Relaxed structures: NiB

Shear strain was applied to NiB between [010] and [100]. The strain is the decrease of the right angle between them, in hundredths of a radian. Only the atoms relaxed in the strained cells.

NiB (Cmcm), relaxed in BEEF-vdW (VASP):
{"group": "Cmcm", "cell": {"a": 2.959, "b": 7.4, "c": 2.977}, "sites": [["B", "4c", 0, 0.4339, 0.75], ["Ni", "4c", 0, 0.1472, 0.75]]}

NiB (Cmcm), relaxed in HSE03 (our DFT code):
{"group": "Cmcm", "cell": {"a": 2.88, "b": 7.351, "c": 2.965}, "sites": [["B", "4c", 0, 0.4325, 0.75], ["Ni", "4c", 0, 0.1468, 0.75]]}

NiB (Cmcm), +1.5% shear strain between [010] and [100], relaxed in r2SCAN (our DFT code):
{"group": "P2_1/m", "cell": {"a": 2.92, "b": 2.962, "c": 3.914, "beta": 111.04}, "sites": [["B", "2e", 0.4337, 0.75, 0.8641], ["Ni", "2e", 0.1474, 0.75, 0.2935]]}

NiB (Cmcm), +1.5% shear strain between [010] and [100], relaxed in PBEsol (our DFT code):
{"group": "P2_1/m", "cell": {"a": 2.892, "b": 2.968, "c": 3.909, "beta": 110.85}, "sites": [["B", "2e", 0.4335, 0.75, 0.8637], ["Ni", "2e", 0.1474, 0.75, 0.2937]]}

NiB (Cmcm), +1.5% shear strain between [010] and [100], relaxed in LDA (VASP):
{"group": "P2_1/m", "cell": {"a": 2.867, "b": 2.949, "c": 3.879, "beta": 110.82}, "sites": [["B", "2e", 0.4335, 0.75, 0.8637], ["Ni", "2e", 0.1475, 0.75, 0.2941]]}

NiB (Cmcm), +1.5% shear strain between [010] and [100], relaxed in HSE06 (our DFT code):
{"group": "P2_1/m", "cell": {"a": 2.872, "b": 2.967, "c": 3.926, "beta": 110.6}, "sites": [["B", "2e", 0.4343, 0.75, 0.865], ["Ni", "2e", 0.1475, 0.75, 0.2936]]}

NiB (Cmcm), +3% shear strain between [010] and [100], relaxed in r2SCAN (our DFT code):
{"group": "P2_1/m", "cell": {"a": 2.92, "b": 2.962, "c": 3.894, "beta": 110.29}, "sites": [["B", "2e", 0.4354, 0.75, 0.864], ["Ni", "2e", 0.1482, 0.75, 0.2935]]}

NiB (Cmcm), +3% shear strain between [010] and [100], relaxed in PBEsol (our DFT code):
{"group": "P2_1/m", "cell": {"a": 2.892, "b": 2.968, "c": 3.889, "beta": 110.1}, "sites": [["B", "2e", 0.435, 0.75, 0.8636], ["Ni", "2e", 0.1479, 0.75, 0.2937]]}

NiB (Cmcm), +3% shear strain between [010] and [100], relaxed in LDA (VASP):
{"group": "P2_1/m", "cell": {"a": 2.867, "b": 2.949, "c": 3.859, "beta": 110.07}, "sites": [["B", "2e", 0.4352, 0.75, 0.8636], ["Ni", "2e", 0.1478, 0.75, 0.2941]]}

NiB (Cmcm), +3% shear strain between [010] and [100], relaxed in HSE06 (our DFT code):
{"group": "P2_1/m", "cell": {"a": 2.873, "b": 2.967, "c": 3.906, "beta": 109.84}, "sites": [["B", "2e", 0.4362, 0.75, 0.8649], ["Ni", "2e", 0.1483, 0.75, 0.2936]]}

NiB (Cmcm), +4.5% shear strain between [010] and [100], relaxed in r2SCAN (our DFT code):
{"group": "P2_1/m", "cell": {"a": 2.92, "b": 2.962, "c": 3.874, "beta": 109.54}, "sites": [["B", "2e", 0.437, 0.75, 0.8639], ["Ni", "2e", 0.1488, 0.75, 0.2936]]}

NiB (Cmcm), +4.5% shear strain between [010] and [100], relaxed in PBEsol (our DFT code):
{"group": "P2_1/m", "cell": {"a": 2.893, "b": 2.968, "c": 3.869, "beta": 109.35}, "sites": [["B", "2e", 0.4366, 0.75, 0.8635], ["Ni", "2e", 0.1483, 0.75, 0.2938]]}

NiB (Cmcm), +4.5% shear strain between [010] and [100], relaxed in LDA (VASP):
{"group": "P2_1/m", "cell": {"a": 2.867, "b": 2.949, "c": 3.84, "beta": 109.32}, "sites": [["B", "2e", 0.4368, 0.75, 0.8635], ["Ni", "2e", 0.1482, 0.75, 0.2941]]}

NiB (Cmcm), +4.5% shear strain between [010] and [100], relaxed in BEEF-vdW (VASP):
{"group": "P2_1/m", "cell": {"a": 2.96, "b": 2.977, "c": 3.923, "beta": 109.56}, "sites": [["B", "2e", 0.439, 0.75, 0.8676], ["Ni", "2e", 0.149, 0.75, 0.2946]]}

NiB (Cmcm), +4.5% shear strain between [010] and [100], relaxed in HSE03 (our DFT code):
{"group": "P2_1/m", "cell": {"a": 2.881, "b": 2.965, "c": 3.888, "beta": 109.14}, "sites": [["B", "2e", 0.4381, 0.75, 0.8649], ["Ni", "2e", 0.1492, 0.75, 0.2938]]}

NiB (Cmcm), +4.5% shear strain between [010] and [100], relaxed in HSE06 (our DFT code):
{"group": "P2_1/m", "cell": {"a": 2.873, "b": 2.967, "c": 3.886, "beta": 109.09}, "sites": [["B", "2e", 0.438, 0.75, 0.8648], ["Ni", "2e", 0.1491, 0.75, 0.2938]]}
